Orthorhombic MgAg3 from first principles

The starting structure is a calculated one from the Alexandria database (agm003264352).

VASP relaxed the cell in r2SCAN, with PBE PAW potentials (Mg, Ag), a 500 eV cutoff, Gaussian smearing of 0.1 eV. A copy was also relaxed with PBEsol (VASP) and the machine-learned potential PET-MAD-S 1.6.

Computing times, on virtual CPUs of a shared Intel Xeon server
Method | k-points | One run
r2SCAN (VASP) | 8×6×7 | 3.3 min on 4 CPUs
PBEsol (VASP) | 8×6×7 | 2.8 min on 1 CPU
LAK (VASP) | 8×6×7 | 9.2 min on 2 CPUs
TM (VASP) | 8×6×7 | 6.3 min on 2 CPUs
PET-MAD-S 1.6 | n/a | under 1 s on 1 CPU
One run is the wall time to compute the 8-atom cell from scratch, at fixed geometry with those k-points, plus any analysis of its bands, orbitals and charges, which differs between methods.

Optical values are for the mean permittivity over polarisations, from direct transitions, broadened by 0.1 eV or more, and lack excitons, local fields and phonons. They have a k-mesh of their own (12×10×10), which can leave them a few per cent off. Free electrons have Gaussian fillings of 0.2 eV here, and an assumed damping of 0.1 eV. In tests on known metals, the reflectance of orange or red light was typically 5 points off, but up to 30 in coloured ones such as copper and gold. A good reflector's index mostly follows from the damping, and can be several times off. In tests on known crystals, the index and extinction at 193 nm were typically 0.1 off, and at times 0.6. The density of states is a broadened average over interpolated bands, and can be 20% or more from the value at the Fermi level itself. A review of the runs doubts the formation energy from LAK (VASP), as the result may owe much to the strain of another method's geometry.

Property | r2SCAN | PBEsol | PET-MAD-S 1.6
Formation energy (eV/atom) | −0.134 | −0.175 | −0.129
Volume per atom (Å³) | 17.43 | 16.94 | 17.56
Reflectance at 589 nm (%) | 89.5 | 89.2 | n/a
Refractive index at 589 nm | 0.58 | 0.56 | n/a
Extinction coefficient at 193 nm | 1.35 | 1.33 | n/a
Bulk modulus (GPa) | n/a | n/a | 74
Density of states at E_F (states/eV per atom) | 0.26 | 0.27 | n/a
Highest phonon at Γ (cm⁻¹) | n/a | 230 | 214

It has no band gap in r2SCAN, and the states at the Fermi level are mainly Ag p and Ag d. With 10×8×10 k-points in place of 8×6×7, r2SCAN gives a refractive index at 589 nm of 0.44.

At 0 K, PBEsol finds no imaginary vibration at the zone centre.

{"space_group": "Pmmn (No. 59, origin choice 1)", "abc_angstrom": [4.77, 5.808, 5.033], "angles": [90, 90, 90], "sites": [["Mg", "2a", 0, 0, 0.8352], ["Ag", "2b", 0.5, 0, 0.1696], ["Ag", "4e", 0, 0.2504, 0.3321]]}